Relaxed structures: Cs5AuAs2

Films of Cs5AuAs2 with (11-20) faces were cut to different thicknesses. Each has the bulk's composition, and bare surfaces. Indices refer to the conventional cell of the ordered crystal (R-3m). The in-plane lattice was held at the bulk's, and all atoms relaxed.

Cs5AuAs2 (R-3m), relaxed in PBEsol:
{"group": "R-3m", "cell": {"a": 6.137, "c": 28.11}, "sites": [["As", "6c", 0, 0, 0.4115], ["Au", "3b", 0, 0, 0.5], ["Cs", "3a", 0, 0, 0], ["Cs", "6c", 0, 0, 0.1356], ["Cs", "6c", 0, 0, 0.2837]]}

The (11-20) surface of Cs5AuAs2 (R-3m), 6.1 Å film, relaxed in HSE06:
16
Lattice="10.236 -0.0075 0 -3.8485 10.1783 0 0 0 16.0684" pbc="T T F"
Cs 4.905 2.642 6.042
Cs 1.483 7.529 6.042
Cs 0.541 1.903 6.203
Cs -1.924 5.089 6.223
Cs 5.847 8.268 6.203
As 7.535 0.477 7.636
As -1.147 9.693 7.636
Au 5.118 -0.004 8.042
Au 3.194 5.085 8.026
As 0.777 4.604 8.432
As 5.611 5.567 8.432
Cs 0 0 9.845
Cs 7.771 3.179 9.865
Cs -1.384 6.992 9.865
Cs 3.407 2.44 10.026
Cs 2.98 7.731 10.026

The (11-20) surface of Cs5AuAs2 (R-3m), 6.1 Å film, relaxed in PBEsol:
16
Lattice="10.0176 -0.0001 0 -3.7592 9.9421 0 0 0 16.0684" pbc="T T F"
Cs 4.749 2.739 6.078
Cs 1.509 7.203 6.078
Cs 0.524 1.853 6.154
Cs 5.735 8.089 6.154
Cs -1.88 4.971 6.364
As 7.387 0.625 7.503
As -1.129 9.317 7.503
Au 5.009 0 7.851
Au 3.129 4.971 8.218
As 0.751 4.346 8.565
As 5.508 5.596 8.565
Cs 0 0 9.704
Cs 7.614 3.118 9.914
Cs -1.356 6.824 9.914
Cs 3.389 2.232 9.99
Cs 2.869 7.71 9.99

The (11-20) surface of Cs5AuAs2 (R-3m), 6.1 Å film, relaxed in r2SCAN:
16
Lattice="10.1755 -0.0104 0 -3.8286 10.1257 0 0 0 16.0684" pbc="T T F"
Cs 4.798 2.748 6.048
Cs 1.549 7.367 6.048
Cs 0.527 1.895 6.142
Cs 5.819 8.221 6.142
Cs -1.914 5.063 6.344
As 7.484 0.597 7.5
As -1.137 9.518 7.5
Au 5.088 -0.005 7.87
Au 3.173 5.058 8.199
As 0.777 4.456 8.568
As 5.57 5.66 8.568
Cs 0 0 9.724
Cs 7.734 3.158 9.927
Cs -1.387 6.958 9.927
Cs 3.464 2.304 10.02
Cs 2.883 7.811 10.02

The (11-20) surface of Cs5AuAs2 (R-3m), 9.2 Å film, relaxed in HSE06:
24
Lattice="10.236 -0.0075 0 -3.8485 10.1783 0 0 0 19.1367" pbc="T T F"
Cs 0.553 1.906 5.926
Cs 5.835 8.265 5.926
Cs 4.723 3.255 6.217
Cs 1.665 6.916 6.217
Au 5.118 -0.004 6.597
As 7.477 0.871 6.578
As -1.09 9.299 6.578
Cs -1.924 5.089 6.862
Cs 0 0 9.568
Cs 3.539 1.422 9.568
Cs 7.525 2.708 9.568
As 0.826 4.241 9.568
Au 3.194 5.085 9.568
As 5.562 5.93 9.568
Cs -1.137 7.463 9.568
Cs 2.849 8.749 9.568
Cs -1.924 5.089 12.275
Au 5.118 -0.004 12.54
As 7.477 0.871 12.558
As -1.09 9.299 12.558
Cs 4.723 3.255 12.92
Cs 1.665 6.916 12.92
Cs 0.553 1.906 13.211
Cs 5.835 8.265 13.211

The (11-20) surface of Cs5AuAs2 (R-3m), 9.2 Å film, relaxed in PBEsol:
24
Lattice="10.0176 -0.0001 0 -3.7592 9.9421 0 0 0 19.1367" pbc="T T F"
Cs 0.583 1.874 6.003
Cs 5.675 8.068 6.003
Cs 4.609 3.24 6.378
Cs 1.649 6.702 6.378
Au 5.009 0 6.649
As 7.339 0.905 6.641
As -1.08 9.037 6.641
Cs -1.88 4.971 6.808
Cs 0 0 9.568
Cs 3.481 1.34 9.568
Cs 7.421 2.727 9.568
As 0.797 4.088 9.568
Au 3.129 4.971 9.568
As 5.461 5.854 9.568
Cs -1.163 7.215 9.568
Cs 2.778 8.602 9.568
Cs -1.88 4.971 12.328
Au 5.009 0 12.488
As 7.339 0.905 12.495
As -1.08 9.037 12.495
Cs 4.609 3.24 12.758
Cs 1.649 6.702 12.758
Cs 0.583 1.874 13.134
Cs 5.675 8.068 13.134

The (11-20) surface of Cs5AuAs2 (R-3m), 9.2 Å film, relaxed in r2SCAN:
24
Lattice="10.1755 -0.0104 0 -3.8286 10.1257 0 0 0 19.1367" pbc="T T F"
Cs 0.568 1.911 5.939
Cs 5.779 8.204 5.939
Cs 4.653 3.26 6.29
Cs 1.694 6.856 6.29
Au 5.088 -0.005 6.621
As 7.437 0.889 6.584
As -1.09 9.227 6.584
Cs -1.914 5.063 6.813
Cs 0 0 9.568
Cs 3.543 1.397 9.568
Cs 7.493 2.73 9.568
As 0.82 4.178 9.568
Au 3.173 5.058 9.568
As 5.526 5.937 9.568
Cs -1.146 7.386 9.568
Cs 2.804 8.719 9.568
Cs -1.914 5.063 12.323
Au 5.088 -0.005 12.516
As 7.437 0.889 12.553
As -1.09 9.227 12.553
Cs 4.653 3.26 12.847
Cs 1.694 6.856 12.847
Cs 0.568 1.911 13.197
Cs 5.779 8.204 13.197

The (11-20) surface of Cs5AuAs2 (R-3m), 12.3 Å film, relaxed in HSE06:
32
Lattice="10.236 -0.0075 0 -3.8485 10.1783 0 0 0 22.2051" pbc="T T F"
Cs 0.627 1.946 5.818
Cs 5.76 8.225 5.818
Cs 4.733 3.295 6.262
Cs 1.655 6.876 6.262
Au 5.118 -0.004 6.734
As 7.471 0.902 6.826
Cs -1.924 5.089 6.752
As -1.083 9.269 6.826
As 0.876 4.142 9.037
As 5.511 6.029 9.037
Cs 0 0 9.09
Au 3.194 5.085 9.143
Cs 3.602 1.359 9.652
Cs 2.786 8.812 9.652
Cs 7.644 2.907 9.827
Cs -1.256 7.264 9.827
Cs 0.668 2.175 12.378
Cs 5.72 7.996 12.378
Cs 4.71 3.723 12.553
Cs 1.677 6.448 12.553
Au 5.118 -0.004 13.062
Cs -1.924 5.089 13.115
As 7.436 0.94 13.168
As -1.048 9.231 13.168
As 0.841 4.18 15.379
As 5.547 5.991 15.379
Cs 0 0 15.453
Au 3.194 5.085 15.471
Cs 3.579 1.786 15.943
Cs 2.809 8.384 15.943
Cs 7.685 3.135 16.387
Cs -1.297 7.035 16.387

The (11-20) surface of Cs5AuAs2 (R-3m), 12.3 Å film, relaxed in PBEsol:
32
Lattice="10.0176 -0.0001 0 -3.7592 9.9421 0 0 0 22.2051" pbc="T T F"
Cs 0.616 1.911 5.922
Cs 5.642 8.031 5.922
Cs 4.609 3.239 6.382
Cs 1.65 6.703 6.382
Au 5.009 0 6.848
Cs -1.88 4.971 6.821
As 7.34 0.911 6.911
As -1.082 9.031 6.911
As 0.833 4.027 9.098
As 5.425 5.915 9.098
Cs 0 0 9.154
Au 3.129 4.971 9.216
Cs 3.519 1.309 9.714
Cs 2.74 8.633 9.714
Cs 7.489 2.859 9.867
Cs -1.231 7.083 9.867
Cs 0.649 2.112 12.338
Cs 5.61 7.83 12.338
Cs 4.619 3.662 12.491
Cs 1.639 6.28 12.491
Au 5.009 0 12.989
As 7.305 0.943 13.107
Cs -1.88 4.971 13.051
As -1.047 8.999 13.107
As 0.798 4.06 15.294
As 5.461 5.882 15.294
Cs 0 0 15.385
Au 3.129 4.971 15.357
Cs 3.53 1.732 15.823
Cs 2.729 8.21 15.823
Cs 7.522 3.059 16.283
Cs -1.263 6.883 16.283

The (11-20) surface of Cs5AuAs2 (R-3m), 12.3 Å film, relaxed in r2SCAN:
32
Lattice="10.1755 -0.0104 0 -3.8286 10.1257 0 0 0 22.2051" pbc="T T F"
Cs 0.61 1.943 5.835
Cs 5.737 8.173 5.835
Cs 4.641 3.274 6.315
Cs 1.706 6.841 6.315
Au 5.088 -0.005 6.783
As 7.435 0.908 6.833
Cs -1.914 5.063 6.758
As -1.088 9.207 6.833
Cs 0 0 9.123
As 0.863 4.106 9.069
As 5.484 6.009 9.069
Au 3.173 5.058 9.199
Cs 3.592 1.336 9.689
Cs 2.755 8.779 9.689
Cs 7.592 2.895 9.84
Cs -1.245 7.22 9.84
Cs 0.669 2.157 12.365
Cs 5.678 7.958 12.365
Cs 4.67 3.716 12.516
Cs 1.677 6.399 12.516
Au 5.088 -0.005 13.006
As 7.398 0.946 13.136
Cs -1.914 5.063 13.082
As -1.052 9.169 13.136
Cs 0 0 15.447
As 0.827 4.144 15.372
Au 3.173 5.058 15.422
As 5.52 5.971 15.372
Cs 3.62 1.779 15.89
Cs 2.727 8.337 15.89
Cs 7.652 3.11 16.37
Cs -1.305 7.006 16.37

The (11-20) surface of Cs5AuAs2 (R-3m), 15.3 Å film, relaxed in HSE06:
40
Lattice="10.236 -0.0075 0 -3.8485 10.1783 0 0 0 25.2734" pbc="T T F"
Cs 0.59 1.928 5.807
Cs 5.798 8.243 5.807
Cs 4.734 3.284 6.205
Cs 1.654 6.887 6.205
Au 5.118 -0.004 6.586
As 7.478 0.887 6.634
As -1.09 9.283 6.634
Cs -1.924 5.089 6.747
Cs 0 0 9.228
As 0.85 4.193 9.252
Au 3.194 5.085 9.285
As 5.538 5.978 9.252
Cs 3.594 1.388 9.543
Cs 2.793 8.783 9.543
Cs 7.598 2.82 9.626
Cs -1.21 7.35 9.626
Au 5.118 -0.004 12.637
As 7.466 0.859 12.637
Cs 0.637 2.114 12.637
Cs 4.643 3.714 12.637
Cs -1.924 5.089 12.637
Cs 1.744 6.457 12.637
Cs 5.751 8.057 12.637
As -1.079 9.312 12.637
Cs 7.598 2.82 15.648
Cs -1.21 7.35 15.648
Cs 3.594 1.388 15.73
Cs 2.793 8.783 15.73
Cs 0 0 16.045
As 0.85 4.193 16.022
Au 3.194 5.085 15.988
As 5.538 5.978 16.022
Cs -1.924 5.089 18.527
As 7.478 0.887 18.64
As -1.09 9.283 18.64
Au 5.118 -0.004 18.688
Cs 4.734 3.284 19.068
Cs 1.654 6.887 19.068
Cs 0.59 1.928 19.467
Cs 5.798 8.243 19.467

The (11-20) surface of Cs5AuAs2 (R-3m), 15.3 Å film, relaxed in PBEsol:
40
Lattice="10.0176 -0.0001 0 -3.7592 9.9421 0 0 0 25.2734" pbc="T T F"
Cs 0.594 1.9 5.957
Cs 5.664 8.042 5.957
Cs 4.614 3.239 6.375
Cs 1.645 6.703 6.375
Au 5.009 0 6.737
As 7.345 0.899 6.765
Cs -1.88 4.971 6.836
As -1.086 9.043 6.765
Cs 0 0 9.329
As 0.81 4.066 9.329
As 5.449 5.876 9.329
Au 3.129 4.971 9.379
Cs 3.52 1.352 9.629
Cs 2.738 8.59 9.629
Cs 7.441 2.783 9.697
Cs -1.183 7.159 9.697
Au 5.009 0 12.637
As 7.339 0.853 12.637
Cs 0.631 2.085 12.637
Cs 4.57 3.647 12.637
Cs -1.88 4.971 12.637
Cs 1.689 6.295 12.637
Cs 5.627 7.857 12.637
As -1.081 9.089 12.637
Cs 3.52 1.352 15.644
Cs 7.441 2.783 15.577
Cs -1.183 7.159 15.577
Cs 2.738 8.59 15.644
Cs 0 0 15.944
As 0.81 4.066 15.945
Au 3.129 4.971 15.894
As 5.449 5.876 15.945
Cs -1.88 4.971 18.438
Au 5.009 0 18.537
As 7.345 0.899 18.508
As -1.086 9.043 18.508
Cs 4.614 3.239 18.898
Cs 1.645 6.703 18.898
Cs 0.594 1.9 19.316
Cs 5.664 8.042 19.316

The (11-20) surface of Cs5AuAs2 (R-3m), 15.3 Å film, relaxed in r2SCAN:
40
Lattice="10.1755 -0.0104 0 -3.8286 10.1257 0 0 0 25.2734" pbc="T T F"
Cs 0.589 1.93 5.84
Cs 5.758 8.186 5.84
Cs 4.648 3.271 6.267
Cs 1.699 6.844 6.267
Au 5.088 -0.005 6.641
As 7.439 0.895 6.654
Cs -1.914 5.063 6.737
As -1.092 9.22 6.654
Cs 0 0 9.273
As 0.84 4.145 9.272
Au 3.173 5.058 9.328
As 5.507 5.97 9.272
Cs 3.597 1.382 9.576
Cs 7.547 2.82 9.636
Cs -1.2 7.295 9.636
Cs 2.75 8.733 9.576
Au 5.088 -0.005 12.637
As 7.434 0.859 12.637
Cs 0.646 2.123 12.637
Cs 4.607 3.696 12.637
Cs -1.914 5.063 12.637
Cs 1.74 6.42 12.637
Cs 5.701 7.993 12.637
As -1.087 9.256 12.637
Cs 7.547 2.82 15.638
Cs -1.2 7.295 15.638
Cs 3.597 1.382 15.697
Cs 2.75 8.733 15.697
Au 3.173 5.058 15.945
Cs 0 0 16.001
As 0.84 4.145 16.001
As 5.507 5.97 16.001
Cs -1.914 5.063 18.536
Au 5.088 -0.005 18.633
As 7.439 0.895 18.619
As -1.092 9.22 18.619
Cs 4.648 3.271 19.006
Cs 1.699 6.844 19.006
Cs 0.589 1.93 19.434
Cs 5.758 8.186 19.434
